Relaxed structures: ZrIn2Ga

One point defect at a time was put into ZrIn2Ga: Ga vacancy; Zr vacancy; Zr-on-In antisite. The perfect cell has 36 atoms. Its lattice was held, and the atoms relaxed.

ZrIn2Ga (I4/mmm), relaxed in r2SCAN+D3(BJ)-ATM:
{"group": "I4/mmm", "cell": {"a": 4.09, "c": 9.742}, "sites": [["Ga", "2b", 0, 0, 0.5], ["In", "4d", 0, 0.5, 0.25], ["Zr", "2a", 0, 0, 0]]}

A neutral Ga vacancy in ZrIn2Ga (I4/mmm), 36-atom cell, relaxed in r2SCAN:
{"group": "I4/mmm", "cell": {"a": 12.319, "c": 9.787}, "sites": [["Ga", "8h", 0.1624, 0.1624, 0], ["Ga", "8j", 0, 0.3314, 0.5], ["In", "4d", 0, 0.5, 0.25], ["In", "16k", 0.166, 0.334, 0.25], ["In", "16n", 0, 0.1647, 0.2604], ["Zr", "2a", 0, 0, 0], ["Zr", "8h", 0.1744, 0.1744, 0.5], ["Zr", "8i", 0, 0.3314, 0]]}

A neutral Ga vacancy in ZrIn2Ga (I4/mmm), 36-atom cell, relaxed in PBEsol:
{"group": "I4/mmm", "cell": {"a": 12.235, "c": 9.671}, "sites": [["Ga", "8h", 0.1627, 0.1627, 0], ["Ga", "8j", 0, 0.3317, 0.5], ["In", "4d", 0, 0.5, 0.25], ["In", "16k", 0.1661, 0.3339, 0.25], ["In", "16n", 0, 0.1647, 0.2599], ["Zr", "2a", 0, 0, 0], ["Zr", "8h", 0.1737, 0.1737, 0.5], ["Zr", "8i", 0, 0.3315, 0]]}

A neutral Zr vacancy in ZrIn2Ga (I4/mmm), 36-atom cell, relaxed in r2SCAN:
{"group": "I4/mmm", "cell": {"a": 12.319, "c": 9.787}, "sites": [["Ga", "2b", 0, 0, 0.5], ["Ga", "8h", 0.1617, 0.1617, 0], ["Ga", "8j", 0, 0.332, 0.5], ["In", "4d", 0, 0.5, 0.25], ["In", "16k", 0.1671, 0.3329, 0.25], ["In", "16n", 0, 0.1672, 0.2429], ["Zr", "8h", 0.1637, 0.1637, 0.5], ["Zr", "8i", 0, 0.3349, 0]]}

A neutral Zr vacancy in ZrIn2Ga (I4/mmm), 36-atom cell, relaxed in PBEsol:
{"group": "I4/mmm", "cell": {"a": 12.235, "c": 9.671}, "sites": [["Ga", "2b", 0, 0, 0.5], ["Ga", "8h", 0.1614, 0.1614, 0], ["Ga", "8j", 0, 0.332, 0.5], ["In", "4d", 0, 0.5, 0.25], ["In", "16k", 0.1671, 0.3329, 0.25], ["In", "16n", 0, 0.1672, 0.2438], ["Zr", "8h", 0.1641, 0.1641, 0.5], ["Zr", "8i", 0, 0.3352, 0]]}

A neutral Zr-on-In antisite in ZrIn2Ga (I4/mmm), 36-atom cell, relaxed in r2SCAN:
{"group": "I-4m2", "cell": {"a": 12.319, "c": 9.787}, "sites": [["Ga", "2b", 0, 0, 0.5], ["Ga", "8g", 0.1681, 0.1681, 0], ["Ga", "8i", 0, 0.3353, 0.5085], ["In", "2c", 0, 0.5, 0.25], ["In", "8h", 0.1662, 0.3338, 0.25], ["In", "8h", 0.1685, 0.3315, 0.75], ["In", "8i", 0, 0.166, 0.7502], ["In", "8i", 0, 0.1677, 0.2464], ["Zr", "2a", 0, 0, 0], ["Zr", "2d", 0, 0.5, 0.75], ["Zr", "8g", 0.164, 0.164, 0.5], ["Zr", "8i", 0, 0.3327, 0.9995]]}

A neutral Zr-on-In antisite in ZrIn2Ga (I4/mmm), 36-atom cell, relaxed in PBEsol:
{"group": "I-4m2", "cell": {"a": 12.235, "c": 9.671}, "sites": [["Ga", "2b", 0, 0, 0.5], ["Ga", "8g", 0.168, 0.168, 0], ["Ga", "8i", 0, 0.3353, 0.508], ["In", "2c", 0, 0.5, 0.25], ["In", "8h", 0.1662, 0.3338, 0.25], ["In", "8h", 0.1683, 0.3317, 0.75], ["In", "8i", 0, 0.166, 0.75], ["In", "8i", 0, 0.1677, 0.2467], ["Zr", "2a", 0, 0, 0], ["Zr", "2d", 0, 0.5, 0.75], ["Zr", "8g", 0.1642, 0.1642, 0.5], ["Zr", "8i", 0, 0.333, 0.9993]]}

A neutral Zr-on-In antisite in ZrIn2Ga (I4/mmm), 36-atom cell, relaxed in r2SCAN+D3(BJ)-ATM:
{"group": "I-4m2", "cell": {"a": 12.27, "c": 9.742}, "sites": [["Ga", "2d", 0, 0.5, 0.75], ["Ga", "8h", 0.1681, 0.3319, 0.25], ["Ga", "8i", 0, 0.1648, 0.7583], ["In", "2b", 0, 0, 0.5], ["In", "8g", 0.1662, 0.1662, 0.5], ["In", "8g", 0.1686, 0.1686, 0], ["In", "8i", 0, 0.3323, 0.4964], ["In", "8i", 0, 0.3339, 0.0002], ["Zr", "2a", 0, 0, 0], ["Zr", "2c", 0, 0.5, 0.25], ["Zr", "8h", 0.1641, 0.6641, 0.75], ["Zr", "8i", 0, 0.1672, 0.2497]]}
